Relaxed structures: MgCdTe2

Biaxial strain was applied to MgCdTe2 in the (0001) plane. Positive strain is tensile. Indices refer to the conventional cell of the ordered crystal (R3m). On the cubic axes of the simpler crystal in which Mg and Cd aren't told apart, (0001) is of the type {111}. The atoms and the rest of the lattice relaxed, so that the only stress is the imposed one.

MgCdTe2 (R3m), -1% biaxial strain in the (0001) plane, relaxed in PBEsol (VASP):
{"group": "R3m", "cell": {"a": 4.533, "c": 22.538}, "sites": [["Cd", "3a", 0, 0, 0.001], ["Mg", "3a", 0, 0, 0.4998], ["Te", "3a", 0, 0, 0.1256], ["Te", "3a", 0, 0, 0.6235]]}

MgCdTe2 (R3m), -2% biaxial strain in the (0001) plane, relaxed in PBEsol (VASP):
{"group": "R3m", "cell": {"a": 4.487, "c": 22.738}, "sites": [["Cd", "3a", 0, 0, 0.0017], ["Mg", "3a", 0, 0, 0.5004], ["Te", "3a", 0, 0, 0.1249], ["Te", "3a", 0, 0, 0.6229]]}

MgCdTe2 (R3m), -3% biaxial strain in the (0001) plane, relaxed in PBEsol (VASP):
{"group": "R3m", "cell": {"a": 4.441, "c": 22.937}, "sites": [["Cd", "3a", 0, 0, 0.0024], ["Mg", "3a", 0, 0, 0.501], ["Te", "3a", 0, 0, 0.1242], ["Te", "3a", 0, 0, 0.6224]]}

MgCdTe2 (R3m), -3% biaxial strain in the (0001) plane, other dimensions held, relaxed in PBEsol (VASP):
{"group": "R3m", "cell": {"a": 4.441, "c": 22.342}, "sites": [["Cd", "3a", 0, 0, 0.0016], ["Mg", "3a", 0, 0, 0.5002], ["Te", "3a", 0, 0, 0.1253], ["Te", "3a", 0, 0, 0.6228]]}
